Relaxed structures: GdP

Films of GdP were cut with (001) or (110) faces. Each has the bulk's composition, and bare surfaces. The in-plane lattice was held at the bulk's, and all atoms relaxed.

GdP (Fm-3m), spin-polarized, relaxed in PBEsol (VASP):
{"group": "Fm-3m", "cell": {"a": 5.654}, "sites": [["Gd", "4a", 0, 0, 0], ["P", "4b", 0, 0, 0.5]]}

GdP (Fm-3m), spin-polarized, relaxed in r2SCAN (VASP):
{"group": "Fm-3m", "cell": {"a": 5.739}, "sites": [["Gd", "4a", 0, 0, 0], ["P", "4b", 0, 0, 0.5]]}

The (001) surface of GdP (Fm-3m), 11.3 Å film, spin-polarized, relaxed in PBEsol (VASP):
8
Lattice="3.9976 0 0 0 3.9976 0 0 0 21.4802" pbc="T T F"
P 0 0 6.471
Gd 1.999 1.999 6.573
Gd 0 0 9.32
P 1.999 1.999 9.334
P 0 0 12.147
Gd 1.999 1.999 12.16
Gd 0 0 14.907
P 1.999 1.999 15.01

The (001) surface of GdP (Fm-3m), 11.3 Å film, spin-polarized, relaxed in r2SCAN (VASP):
8
Lattice="4.0589 0 0 0 4.0589 0 0 0 21.4802" pbc="T T F"
P 0 0 6.415
Gd 2.029 2.029 6.521
Gd 0 0 9.294
P 2.029 2.029 9.312
P 0 0 12.169
Gd 2.029 2.029 12.186
Gd 0 0 14.96
P 2.029 2.029 15.065

The (110) surface of GdP (Fm-3m), 10.0 Å film, spin-polarized, relaxed in PBEsol (VASP):
10
Lattice="3.9976 0 0 0 5.6535 0 0 0 20.9952" pbc="T T F"
P 1.999 0 6.483
Gd 1.999 2.827 6.639
Gd 0 0 8.454
P 0 2.827 8.479
P 1.999 0 10.498
Gd 1.999 2.827 10.498
Gd 0 0 12.541
P 0 2.827 12.516
Gd 1.999 2.827 14.356
P 1.999 0 14.513

The (110) surface of GdP (Fm-3m), 10.0 Å film, spin-polarized, relaxed in r2SCAN (VASP):
10
Lattice="4.0589 0 0 0 5.7401 0 0 0 20.9952" pbc="T T F"
P 2.029 0 6.424
Gd 2.029 2.87 6.602
Gd 0 0 8.407
P 0 2.87 8.446
P 2.029 0 10.498
Gd 2.029 2.87 10.498
P 0 2.87 12.549
Gd 0 0 12.588
Gd 2.029 2.87 14.393
P 2.029 0 14.571
